Relaxed structures: Ca3Ir4Sn4

In Ca3Ir4Sn4, one Sn atom in 12 was replaced by Cd or Sb. All runs used one cell of 33 atoms, in which the atoms and the lattice relaxed.

Ca3Ir4Sn4 (I-42m), relaxed in PBEsol (our DFT code):
{"group": "I-42m", "cell": {"a": 7.975, "c": 7.96}, "sites": [["Ca", "2b", 0, 0, 0.5], ["Ca", "4c", 0, 0.5, 0], ["Ir", "8i", 0.1247, 0.1247, 0.1252], ["Sn", "8i", 0.1937, 0.1937, 0.8065]]}

Ca3Ir4Sn4 (I-42m), relaxed in r2SCAN (our DFT code):
{"group": "I-42m", "cell": {"a": 8.009, "c": 7.994}, "sites": [["Ca", "2b", 0, 0, 0.5], ["Ca", "4c", 0, 0.5, 0], ["Ir", "8i", 0.1258, 0.1258, 0.8737], ["Sn", "8i", 0.1926, 0.1926, 0.1925]]}

Cd substituting for Sn in Ca3Ir4Sn4 (I-42m), 1 in 12, relaxed in PBEsol (our DFT code):
33
Lattice="0.0307 -0.03 -7.9751 -0.0307 7.9751 0.03 11.917 3.9565 3.9565" pbc="T T T"
Ir 1.001 6.948 -6.97
Sn 1.531 1.528 -6.418
Sn 5.525 2.404 -5.541
Sn 2.424 5.508 -5.503
Ir 2.993 2.968 -4.977
Ir 4.966 4.951 -4.963
Ca 7.992 3.912 -4.033
Ca -0.007 7.905 -3.968
Ca 7.993 7.873 -3.961
Ca 3.958 7.953 -3.908
Ir 10.953 4.882 -3.063
Ir 4.966 2.982 -2.994
Ir 2.995 4.968 -2.977
Sn 2.424 2.442 -2.437
Sn 5.559 5.509 -2.436
Sn 10.378 10.325 -2.447
Cd 9.48 6.351 -1.594
Sn 6.387 9.5 -1.564
Sn 1.567 6.424 -1.521
Ir 1.001 0.975 -0.997
Ir 8.884 8.956 -0.955
Ir 6.901 7.01 -0.935
Ca 7.993 3.984 -0.072
Ca 11.856 7.851 -0.094
Ca -0.007 3.977 -0.04
Ca 3.958 4.038 0.008
Ca 3.954 8.026 0.081
Ir 8.884 6.99 1.011
Ir 6.932 8.965 1.02
Sn 9.505 9.487 1.541
Sn 6.387 6.382 1.555
Sn 10.378 5.498 2.38
Ir 10.931 10.928 2.983

Cd substituting for Sn in Ca3Ir4Sn4 (I-42m), 1 in 12, relaxed in BEEF-vdW (VASP):
33
Lattice="0.0365 -0.0336 -8.119 -0.0365 8.119 0.0336 12.1142 4.0215 4.0215" pbc="T T T"
Ir 1.036 7.064 -7.079
Sn 1.538 1.553 -6.532
Sn 5.619 2.455 -5.63
Sn 2.474 5.6 -5.583
Ir 3.039 3.009 -5.076
Ir 5.059 5.047 -5.057
Ca 8.139 3.985 -4.101
Ca 8.114 8.051 -4.064
Ca -0.006 8 -4.036
Ca 4.024 8.1 -3.947
Ir 11.131 4.955 -3.13
Ir 5.059 3.028 -3.038
Ir 3.035 5.069 -3.016
Sn 2.474 2.502 -2.486
Sn 5.651 5.596 -2.49
Sn 10.563 10.494 -2.516
Cd 9.567 6.429 -1.656
Sn 6.496 9.665 -1.583
Sn 1.61 6.561 -1.524
Ir 1.036 1.007 -1.021
Ir 9.036 9.125 -0.988
Ir 6.962 7.14 -0.945
Ca 12.035 7.933 -0.152
Ca -0.006 4.049 -0.085
Ca 8.114 4.021 -0.035
Ca 4.024 4.139 0.014
Ca 4.02 8.207 0.122
Ir 9.036 7.098 1.039
Ir 7.049 9.144 1.059
Sn 9.687 9.628 1.542
Sn 6.496 6.503 1.58
Sn 10.563 5.57 2.409
Ir 11.115 11.103 3.018

Cd substituting for Sn in Ca3Ir4Sn4 (I-42m), 1 in 12, relaxed in r2SCAN (our DFT code):
33
Lattice="0.0307 -0.0294 -8.0101 -0.0307 8.0101 0.0294 11.9658 3.9737 3.9737" pbc="T T T"
Ir 1.015 6.973 -6.99
Sn 1.522 1.532 -6.449
Sn 5.538 2.423 -5.558
Sn 2.443 5.528 -5.516
Ir 2.997 2.974 -5.007
Ir 4.996 4.983 -4.992
Ca 8.025 3.923 -4.058
Ca 0 7.918 -3.982
Ca 8.024 7.912 -3.993
Ca 3.975 7.991 -3.911
Ir 10.989 4.91 -3.07
Ir 4.996 2.989 -2.997
Ir 2.998 5.001 -2.98
Sn 2.443 2.465 -2.453
Sn 5.575 5.526 -2.455
Sn 10.429 10.377 -2.468
Cd 9.491 6.378 -1.603
Sn 6.42 9.532 -1.568
Sn 1.577 6.468 -1.513
Ir 1.015 0.991 -1.008
Ir 8.926 9.009 -0.967
Ir 6.906 7.038 -0.943
Ca 0 3.998 -0.062
Ca 8.024 3.988 -0.069
Ca 11.903 7.867 -0.114
Ca 3.975 4.07 0.01
Ca 3.971 8.081 0.1
Ir 8.926 7.013 1.029
Ir 6.957 9.015 1.034
Sn 9.549 9.516 1.535
Sn 6.42 6.413 1.551
Sn 10.429 5.513 2.396
Ir 10.971 10.967 2.986

Cd substituting for Sn in Ca3Ir4Sn4 (I-42m), 1 in 12, relaxed in HSE06 (our DFT code):
33
Lattice="0.0322 -0.0289 -8.0026 -0.0322 8.0026 0.0289 11.942 3.9673 3.9673" pbc="T T T"
Ir 1.013 6.97 -6.983
Sn 1.522 1.534 -6.44
Sn 5.528 2.423 -5.55
Sn 2.438 5.526 -5.507
Ir 2.996 2.977 -4.997
Ir 4.987 4.981 -4.982
Ca 8.004 3.918 -4.056
Ca 0.006 7.903 -3.969
Ca 8.004 7.911 -4.026
Ca 3.958 7.987 -3.899
Ir 10.977 4.904 -3.069
Ir 4.987 2.991 -2.992
Ir 2.989 4.995 -2.979
Sn 5.554 5.523 -2.45
Sn 10.41 10.375 -2.464
Sn 2.438 2.467 -2.447
Cd 9.446 6.358 -1.616
Sn 6.411 9.507 -1.593
Sn 1.577 6.469 -1.505
Ir 1.013 0.991 -1.003
Ir 8.904 9.003 -0.966
Ir 6.88 7.038 -0.935
Ca 8.004 3.947 -0.063
Ca 0.006 4.005 -0.071
Ca 11.892 7.841 -0.133
Ca 3.958 4.075 0.013
Ca 3.964 8.086 0.112
Ir 8.904 7.008 1.03
Ir 6.944 9.005 1.031
Sn 6.411 6.381 1.533
Sn 9.558 9.491 1.518
Sn 10.41 5.509 2.402
Ir 10.944 10.957 2.984

Sb substituting for Sn in Ca3Ir4Sn4 (I-42m), 1 in 12, relaxed in PBEsol (our DFT code):
33
Lattice="-0.0092 0.0102 -7.9704 0.0092 7.9704 -0.0102 11.9548 3.9939 3.9939" pbc="T T T"
Ir 0.99 6.993 -6.972
Sn 1.535 1.556 -6.425
Sn 5.509 2.45 -5.531
Sn 2.442 5.545 -5.528
Ir 2.976 3.004 -4.976
Ir 4.982 4.991 -4.988
Ca 0.015 3.996 -3.985
Ca 7.947 3.98 -4
Ca 0.019 7.97 -3.982
Ca 3.99 7.983 -3.993
Ca 7.966 7.976 -4.003
Ir 4.982 2.993 -2.99
Ir 2.987 4.991 -2.99
Ir 10.933 5.018 -2.963
Sn 2.442 2.453 -2.435
Sn 5.514 5.535 -2.446
Sn 10.412 10.443 -2.443
Sn 1.547 6.44 -1.54
Sb 9.504 6.453 -1.527
Sn 6.432 9.514 -1.547
Ir 0.99 1.008 -0.987
Ir 6.991 6.968 -1.013
Ir 8.983 8.968 -1.008
Ca 0.019 3.999 -0.011
Ca 3.99 3.988 0.002
Ca 7.966 3.977 -0.004
Ca 3.993 7.971 -0.009
Ir 8.983 6.973 0.988
Ir 6.979 8.967 0.987
Sn 6.432 6.433 1.533
Sn 9.51 9.523 1.542
Sn 10.412 5.538 2.462
Ir 10.958 10.972 2.991

Sb substituting for Sn in Ca3Ir4Sn4 (I-42m), 1 in 12, relaxed in BEEF-vdW (VASP):
33
Lattice="-0.0107 0.0119 -8.1069 0.0107 8.1069 -0.0119 12.1548 4.0635 4.0635" pbc="T T T"
Ir 1.017 7.105 -7.082
Sn 1.547 1.576 -6.542
Sn 5.59 2.5 -5.618
Sn 2.489 5.634 -5.612
Ir 3.012 3.047 -5.072
Ir 5.076 5.088 -5.086
Ca 8.077 4.046 -4.073
Ca 0.014 4.064 -4.054
Ca 0.021 8.107 -4.05
Ca 4.056 8.121 -4.057
Ca 8.101 8.11 -4.072
Ir 5.076 3.033 -3.03
Ir 3.028 5.088 -3.03
Ir 11.099 5.12 -2.999
Sn 2.489 2.506 -2.484
Sn 5.602 5.621 -2.498
Sn 10.594 10.635 -2.493
Sn 1.566 6.56 -1.559
Sn 6.549 9.668 -1.567
Sb 9.655 6.575 -1.543
Ir 1.017 1.037 -1.014
Ir 7.102 7.076 -1.042
Ir 9.147 9.132 -1.037
Ca 8.101 4.046 -0.009
Ca 0.021 4.069 -0.011
Ca 4.056 4.062 0.002
Ca 4.06 8.113 -0.006
Ir 9.147 7.082 1.013
Ir 7.085 9.131 1.012
Sn 6.549 6.551 1.549
Sn 9.661 9.678 1.559
Sn 10.594 5.626 2.516
Ir 11.13 11.149 3.031

Sb substituting for Sn in Ca3Ir4Sn4 (I-42m), 1 in 12, relaxed in r2SCAN (our DFT code):
33
Lattice="-0.0081 0.0093 -8.0048 0.0081 8.0048 -0.0093 12.0046 4.0099 4.0099" pbc="T T T"
Ir 1.004 7.013 -6.993
Sn 1.534 1.553 -6.461
Sn 5.526 2.468 -5.546
Sn 2.46 5.559 -5.543
Ir 2.98 3.007 -5.008
Ir 5.013 5.021 -5.018
Ca 0.012 4.011 -4.003
Ca 7.982 3.997 -4.017
Ca 0.019 8.003 -3.999
Ca 4.006 8.017 -4.01
Ca 8 8.009 -4.019
Ir 5.013 2.996 -2.993
Ir 2.99 5.021 -2.993
Ir 10.97 5.047 -2.967
Sn 2.46 2.472 -2.455
Sn 5.529 5.55 -2.464
Sn 10.465 10.493 -2.462
Sn 1.544 6.475 -1.539
Sb 9.535 6.487 -1.527
Sn 6.467 9.547 -1.545
Ir 1.004 1.021 -1.001
Ir 7.012 6.989 -1.025
Ir 9.029 9.014 -1.021
Ca 0.019 4.015 -0.011
Ca 4.006 4.004 0.002
Ca 8 3.996 -0.006
Ca 4.008 8.005 -0.009
Ir 9.029 6.993 1
Ir 6.997 9.015 1.001
Sn 6.467 6.469 1.533
Sn 9.54 9.555 1.541
Sn 10.465 5.552 2.479
Ir 10.993 11.008 2.994

Sb substituting for Sn in Ca3Ir4Sn4 (I-42m), 1 in 12, relaxed in HSE06 (our DFT code):
33
Lattice="-0.0078 0.0098 -7.9913 0.0078 7.9913 -0.0098 11.9801 4.0025 4.0025" pbc="T T T"
Ir 1.001 7.003 -6.983
Sn 1.529 1.55 -6.451
Sn 5.514 2.464 -5.537
Sn 2.454 5.549 -5.531
Ir 2.975 3.003 -4.998
Ir 5.001 5.011 -5.008
Ca 0.01 4.004 -3.997
Ca 7.967 3.988 -4.013
Ca 0.018 7.99 -3.992
Ca 3.999 8.004 -4.005
Ca 7.984 7.992 -4.013
Ir 5.001 2.993 -2.99
Ir 2.986 5.012 -2.99
Ir 10.946 5.04 -2.961
Sn 2.454 2.47 -2.452
Sn 5.517 5.541 -2.46
Sn 10.443 10.479 -2.458
Sn 1.54 6.465 -1.536
Sb 9.515 6.477 -1.524
Sn 6.454 9.529 -1.543
Ir 1.001 1.018 -0.998
Ir 7.004 6.977 -1.024
Ir 9.012 8.993 -1.02
Ca 0.018 4.009 -0.011
Ca 3.999 3.996 0.003
Ca 7.984 3.989 -0.009
Ca 4.001 7.99 -0.011
Ir 9.012 6.981 0.992
Ir 6.984 8.997 0.996
Sn 6.454 6.459 1.528
Sn 9.517 9.538 1.537
Sn 10.443 5.543 2.478
Ir 10.971 10.992 2.99
